Zr3Te4Se2 (Cm)

Zr3Te4Se2 was modelled from Hf3S4Se2 (Cm; itself made from HfS2 by substitution) by replacing Hf by Zr, then replacing S by Te.

r2SCAN+rVV10: meta-GGA DFT (our DFT code), gave the structure
rVV10: plane-wave DFT (our DFT code), relaxed for itself

Computing times, on virtual CPUs of a shared AMD EPYC server
Method | k-points | One run
r2SCAN+rVV10 (our DFT code) | 8×8×4 | 2 min on 2 CPUs
rVV10 (our DFT code) | 8×8×4 | 2.6 min on 1 CPU
r2SCAN (our DFT code) | 8×8×4 | 2.3 min on 1 CPU
MN15-L (VASP) | 8×8×4 | not given
HSE06 (our DFT code) | 5×5×2 | 1.9 min on 2 CPUs
One run is the wall time to compute the 9-atom cell from scratch, at fixed geometry with those k-points, plus any analysis of its bands, orbitals and charges, which differs between methods.

The density of states is a broadened average over interpolated bands, and can be 20% or more from the value at the Fermi level itself.

The crystal is monoclinic (Cm). Its primitive cell in fractional coordinates:
a, b, c = 3.922, 7.688, 9.483 Å; α, β, γ = 106.45°, 90°, 104.78°
Te 0.1973 0.3947 0.1338
Te 0.4637 0.9274 0.2036
Te 0.8672 0.7344 0.4708
Te 0.5324 0.0648 0.7983
Se 0.8084 0.6169 0.8553
Se 0.1441 0.2881 0.5249
Zr 0.9943 0.9886 0.9984
Zr 0.6653 0.3306 0.3422
Zr 0.3272 0.6545 0.6727

Property | r2SCAN+rVV10 | rVV10
Formation energy (eV/atom) | −1.226 | −0.994
Volume per atom (Å³) | 29.37 | 29.77
Bulk modulus (GPa) | n/a | 29
Density of states within 0.4 eV of E_F (states/eV per atom) | 0.22 | 0.31
Shear modulus (GPa) | n/a | 19

It has no band gap in r2SCAN+rVV10, and the states at the Fermi level are mainly Zr d and Te p. Local-orbital LDA in the program CP2K disagrees on the volume per atom, giving 27.17 Å³.

At 0 K, r2SCAN+rVV10 finds no imaginary vibration at the zone centre.